Y4HfGe3O14 (R-3m)

This crystal was derived from Y2Ti2O7 (Fd-3m) by replacing 25% of the Ti by Hf in an ordered pattern, then replacing Ti by Ge.

We optimised the atoms and lattice with plane-wave r2SCAN in VASP, keeping the symmetry. We then ran the hybrid PBE0 (VASP) on the result. For comparison we relaxed it with PBEsol (GPAW) and the machine-learned potential SevenNet-0+D3(BJ).

Computing times, on virtual CPUs of a shared Intel Xeon server
Method | k-points | One run
r2SCAN (VASP) | 3×3×3 | not given
r2SCAN (GPAW) | 3×3×3 | 21 min on 8 CPUs
PBEsol (GPAW) | 3×3×3 | 3.3 min on 4 CPUs
LAK (VASP) | 3×3×3 | not given
PBE0 (VASP) | 2×2×2 | not given
SevenNet-0+D3(BJ) | n/a | under 1 s on 1 CPU
One run is the wall time to compute the 22-atom cell from scratch, at fixed geometry with those k-points, plus any analysis of its bands, orbitals and charges, which differs between methods.

data_Y4HfGe3O14
_symmetry_space_group_name_H-M 'R-3m'
_symmetry_Int_Tables_number 166
_cell_length_a 7.097
_cell_length_b 7.097
_cell_length_c 17.494
_cell_angle_alpha 90
_cell_angle_beta 90
_cell_angle_gamma 120
loop_
_atom_site_label
_atom_site_fract_x
_atom_site_fract_y
_atom_site_fract_z
O1 0 0 0.3758
O2 0.1345 0.2691 0.1872
O3 0.2888 0.1444 0.059
Hf1 0 0 0
Ge1 0 0.5 0.5
Y1 0 0 0.5
Y2 0 0.5 0

Y has 8 O at 2.17 to 2.59 Å; Hf has 6 O at 2.05 Å; Ge has 6 O at 1.90 to 1.92 Å.

At 0 K, SevenNet-0+D3(BJ) finds no imaginary vibration at the zone centre.

Band gap (eV): r2SCAN gives 4.01, PBE0 gives 5.88, PBEsol gives 3.30
Formation energy (eV/atom): r2SCAN gives −3.165, PBEsol gives −2.950, SevenNet-0+D3(BJ) gives −2.963
Volume per atom (Å³): r2SCAN gives 11.56, PBEsol gives 11.50, SevenNet-0+D3(BJ) gives 11.72
Bulk modulus (GPa): SevenNet-0+D3(BJ) gives 190
Harmonic-mean electron mass (m_e): r2SCAN gives 0.453
Harmonic-mean hole mass (m_e): r2SCAN gives 1.73

In r2SCAN the gap is indirect; the valence edge is mainly O p.